Relaxed structures: CsPbCO3F

Biaxial strain was applied to CsPbCO3F in the (0001) plane. Positive strain is tensile. The atoms and the rest of the lattice relaxed, so that the only stress is the imposed one.

CsPbCO3F (P-6m2), relaxed in PBEsol+SOC (our DFT code):
{"group": "P-6m2", "cell": {"a": 5.385, "c": 4.944}, "sites": [["C", "1f", "2/3", "1/3", 0.5], ["Cs", "1a", 0, 0, 0], ["F", "1c", "1/3", "2/3", 0], ["O", "3k", 0.3895, 0.1948, 0.5], ["Pb", "1d", "1/3", "2/3", 0.5]]}

CsPbCO3F (P-6m2), relaxed in PBEsol0 (VASP):
{"group": "P-6m2", "cell": {"a": 5.366, "c": 4.923}, "sites": [["C", "1f", "2/3", "1/3", 0.5], ["Cs", "1a", 0, 0, 0], ["F", "1c", "1/3", "2/3", 0], ["O", "3k", 0.3904, 0.1952, 0.5], ["Pb", "1d", "1/3", "2/3", 0.5]]}

CsPbCO3F (P-6m2), relaxed in LDA (SIESTA):
{"group": "P-6m2", "cell": {"a": 5.275, "c": 4.854}, "sites": [["C", "1f", "2/3", "1/3", 0.5], ["Cs", "1a", 0, 0, 0], ["F", "1c", "1/3", "2/3", 0], ["O", "3k", 0.3823, 0.1912, 0.5], ["Pb", "1d", "1/3", "2/3", 0.5]]}

CsPbCO3F (P-6m2), +0.5% biaxial strain in the (0001) plane, relaxed in HSE06 (our DFT code):
{"group": "P-6m2", "cell": {"a": 5.47, "c": 4.985}, "sites": [["C", "1f", "2/3", "1/3", 0.5], ["Cs", "1a", 0, 0, 0], ["F", "1c", "1/3", "2/3", 0], ["O", "3k", 0.3958, 0.1979, 0.5], ["Pb", "1d", "1/3", "2/3", 0.5]]}

CsPbCO3F (P-6m2), +0.5% biaxial strain in the (0001) plane, relaxed in PBEsol (VASP):
{"group": "P-6m2", "cell": {"a": 5.416, "c": 4.923}, "sites": [["C", "1f", "2/3", "1/3", 0.5], ["Cs", "1a", 0, 0, 0], ["F", "1c", "1/3", "2/3", 0], ["O", "3k", 0.39, 0.195, 0.5], ["Pb", "1d", "1/3", "2/3", 0.5]]}

CsPbCO3F (P-6m2), +0.5% biaxial strain in the (0001) plane, relaxed in r2SCAN (our DFT code):
{"group": "P-6m2", "cell": {"a": 5.442, "c": 4.966}, "sites": [["C", "1f", "2/3", "1/3", 0.5], ["Cs", "1a", 0, 0, 0], ["F", "1c", "1/3", "2/3", 0], ["O", "3k", 0.3932, 0.1966, 0.5], ["Pb", "1d", "1/3", "2/3", 0.5]]}

CsPbCO3F (P-6m2), +0.5% biaxial strain in the (0001) plane, relaxed in PBEsol+SOC (our DFT code):
{"group": "P-6m2", "cell": {"a": 5.413, "c": 4.927}, "sites": [["C", "1f", "2/3", "1/3", 0.5], ["Cs", "1a", 0, 0, 0], ["F", "1c", "1/3", "2/3", 0], ["O", "3k", 0.3909, 0.1954, 0.5], ["Pb", "1d", "1/3", "2/3", 0.5]]}

CsPbCO3F (P-6m2), +1% biaxial strain in the (0001) plane, relaxed in HSE06 (our DFT code):
{"group": "P-6m2", "cell": {"a": 5.497, "c": 4.968}, "sites": [["C", "1f", "2/3", "1/3", 0.5], ["Cs", "1a", 0, 0, 0], ["F", "1c", "1/3", "2/3", 0], ["O", "3k", 0.3971, 0.1986, 0.5], ["Pb", "1d", "1/3", "2/3", 0.5]]}

CsPbCO3F (P-6m2), +1% biaxial strain in the (0001) plane, relaxed in PBEsol (VASP):
{"group": "P-6m2", "cell": {"a": 5.442, "c": 4.908}, "sites": [["C", "1f", "2/3", "1/3", 0.5], ["Cs", "1a", 0, 0, 0], ["F", "1c", "1/3", "2/3", 0], ["O", "3k", 0.3913, 0.1956, 0.5], ["Pb", "1d", "1/3", "2/3", 0.5]]}

CsPbCO3F (P-6m2), +1% biaxial strain in the (0001) plane, relaxed in r2SCAN (our DFT code):
{"group": "P-6m2", "cell": {"a": 5.469, "c": 4.95}, "sites": [["C", "1f", "2/3", "1/3", 0.5], ["Cs", "1a", 0, 0, 0], ["F", "1c", "1/3", "2/3", 0], ["O", "3k", 0.3944, 0.1972, 0.5], ["Pb", "1d", "1/3", "2/3", 0.5]]}

CsPbCO3F (P-6m2), +1% biaxial strain in the (0001) plane, relaxed in PBEsol+SOC (our DFT code):
{"group": "P-6m2", "cell": {"a": 5.44, "c": 4.911}, "sites": [["C", "1f", "2/3", "1/3", 0.5], ["Cs", "1a", 0, 0, 0], ["F", "1c", "1/3", "2/3", 0], ["O", "3k", 0.3921, 0.1961, 0.5], ["Pb", "1d", "1/3", "2/3", 0.5]]}

CsPbCO3F (P-6m2), +1.5% biaxial strain in the (0001) plane, relaxed in HSE06 (our DFT code):
{"group": "P-6m2", "cell": {"a": 5.524, "c": 4.951}, "sites": [["C", "1f", "2/3", "1/3", 0.5], ["Cs", "1a", 0, 0, 0], ["F", "1c", "1/3", "2/3", 0], ["O", "3k", 0.3983, 0.1992, 0.5], ["Pb", "1d", "1/3", "2/3", 0.5]]}

CsPbCO3F (P-6m2), +1.5% biaxial strain in the (0001) plane, relaxed in PBEsol (VASP):
{"group": "P-6m2", "cell": {"a": 5.469, "c": 4.893}, "sites": [["C", "1f", "2/3", "1/3", 0.5], ["Cs", "1a", 0, 0, 0], ["F", "1c", "1/3", "2/3", 0], ["O", "3k", 0.3926, 0.1963, 0.5], ["Pb", "1d", "1/3", "2/3", 0.5]]}

CsPbCO3F (P-6m2), +1.5% biaxial strain in the (0001) plane, relaxed in r2SCAN (our DFT code):
{"group": "P-6m2", "cell": {"a": 5.496, "c": 4.933}, "sites": [["C", "1f", "2/3", "1/3", 0.5], ["Cs", "1a", 0, 0, 0], ["F", "1c", "1/3", "2/3", 0], ["O", "3k", 0.3957, 0.1978, 0.5], ["Pb", "1d", "1/3", "2/3", 0.5]]}

CsPbCO3F (P-6m2), +1.5% biaxial strain in the (0001) plane, relaxed in PBEsol+SOC (our DFT code):
{"group": "P-6m2", "cell": {"a": 5.467, "c": 4.896}, "sites": [["C", "1f", "2/3", "1/3", 0.5], ["Cs", "1a", 0, 0, 0], ["F", "1c", "1/3", "2/3", 0], ["O", "3k", 0.3934, 0.1967, 0.5], ["Pb", "1d", "1/3", "2/3", 0.5]]}

CsPbCO3F (P-6m2), +1.5% biaxial strain in the (0001) plane, relaxed in PBEsol0 (VASP):
{"group": "P-6m2", "cell": {"a": 5.447, "c": 4.875}, "sites": [["C", "1f", "2/3", "1/3", 0.5], ["Cs", "1a", 0, 0, 0], ["F", "1c", "1/3", "2/3", 0], ["O", "3k", 0.3942, 0.1971, 0.5], ["Pb", "1d", "1/3", "2/3", 0.5]]}

CsPbCO3F (P-6m2), +1.5% biaxial strain in the (0001) plane, relaxed in LDA (SIESTA):
{"group": "P-6m2", "cell": {"a": 5.354, "c": 4.812}, "sites": [["C", "1f", "2/3", "1/3", 0.5], ["Cs", "1a", 0, 0, 0], ["F", "1c", "1/3", "2/3", 0], ["O", "3k", 0.3862, 0.1931, 0.5], ["Pb", "1d", "1/3", "2/3", 0.5]]}

CsPbCO3F (P-6m2), +1.5% biaxial strain in the (0001) plane, other dimensions held, relaxed in HSE06 (our DFT code):
{"group": "P-6m2", "cell": {"a": 5.524, "c": 5.003}, "sites": [["C", "1f", "2/3", "1/3", 0.5], ["Cs", "1a", 0, 0, 0], ["F", "1c", "1/3", "2/3", 0], ["O", "3k", 0.3983, 0.1991, 0.5], ["Pb", "1d", "1/3", "2/3", 0.5]]}

CsPbCO3F (P-6m2), +1.5% biaxial strain in the (0001) plane, other dimensions held, relaxed in PBEsol (VASP):
{"group": "P-6m2", "cell": {"a": 5.469, "c": 4.939}, "sites": [["C", "1f", "2/3", "1/3", 0.5], ["Cs", "1a", 0, 0, 0], ["F", "1c", "1/3", "2/3", 0], ["O", "3k", 0.3925, 0.1962, 0.5], ["Pb", "1d", "1/3", "2/3", 0.5]]}

CsPbCO3F (P-6m2), +1.5% biaxial strain in the (0001) plane, other dimensions held, relaxed in r2SCAN (our DFT code):
{"group": "P-6m2", "cell": {"a": 5.496, "c": 4.983}, "sites": [["C", "1f", "2/3", "1/3", 0.5], ["Cs", "1a", 0, 0, 0], ["F", "1c", "1/3", "2/3", 0], ["O", "3k", 0.3956, 0.1978, 0.5], ["Pb", "1d", "1/3", "2/3", 0.5]]}

CsPbCO3F (P-6m2), +1.5% biaxial strain in the (0001) plane, other dimensions held, relaxed in PBEsol+SOC (our DFT code):
{"group": "P-6m2", "cell": {"a": 5.467, "c": 4.943}, "sites": [["C", "1f", "2/3", "1/3", 0.5], ["Cs", "1a", 0, 0, 0], ["F", "1c", "1/3", "2/3", 0], ["O", "3k", 0.3933, 0.1967, 0.5], ["Pb", "1d", "1/3", "2/3", 0.5]]}
